Computed properties of NaAgGa2Se4 (I-4)

This crystal was derived from AgGaSe2 (I-42d) by replacing 50% of the Ag by Na in an ordered pattern.

How was it computed?
We optimised the atoms and lattice with plane-wave PBEsol in GPAW, keeping the symmetry. We then ran G0W0@PBEsol (VASP) on the result. For comparison we relaxed it with the machine-learned potential MACE-MPA-0.

Computing times, on virtual CPUs of a shared Intel Xeon server
Method | k-points | One run
PBEsol (GPAW) | 5×5×5 | 97 s on 2 CPUs
r2SCAN (GPAW) | 5×5×5 | 2.7 min on 2 CPUs
r2SCANh (VASP) | 3×3×3 | not given
HSE06 (VASP) | 3×3×3 | not given
G0W0@PBEsol (VASP) | 3×3×3 | not given
evGW0@r2SCAN (VASP) | 3×3×3 | not given
MACE-MPA-0 | n/a | under 1 s on 1 CPU
One run is the wall time to compute the 8-atom cell from scratch, at fixed geometry with those k-points, plus any analysis of its bands, orbitals and charges, which differs between methods. Semilocal runs correct the energies, forces and stresses of r2SCANh (VASP) and HSE06 (VASP) for a coarse k-mesh, and a single run's time leaves them out.

The G0W0@PBEsol gap is rough, as its basis and k-mesh aren't fully converged.

Where are the atoms?
The crystal is tetragonal (I-4). Its primitive cell in JSON:
{"lattice_angstrom": [[-3.099, 3.099, 5.3187], [3.099, -3.099, 5.3187], [3.099, 3.099, -5.3187]], "species": ["Ga", "Ga", "Se", "Se", "Se", "Se", "Na", "Ag"], "fractional": [[0.25, 0.75, 0.5], [0.5, 0.5, 0.0], [0.5919, 0.6408, 0.4719], [0.3592, 0.8311, 0.9511], [0.1689, 0.12, 0.5281], [0.88, 0.4081, 0.0489], [0.75, 0.25, 0.5], [0.0, 0.0, 0.0]]}

What does the calculation predict?
Property | PBEsol | G0W0@PBEsol | MACE-MPA-0
Band gap (eV) | 0.91 | 1.92 | n/a
Formation energy (eV/atom) | −0.601 | n/a | −0.661
Volume per atom (Å³) | 25.54 | n/a | 26.69
Bulk modulus (GPa) | 46 | n/a | 38

In PBEsol the gap is direct; the valence edge is mainly Se p and Ag d; the conduction edge is mainly Ga s and Se s. The self-consistent evGW0@r2SCAN in the program VASP gives a band gap of 2.34 eV.

What is known of its stability?
At 0 K, PBEsol finds no imaginary vibration at the zone centre.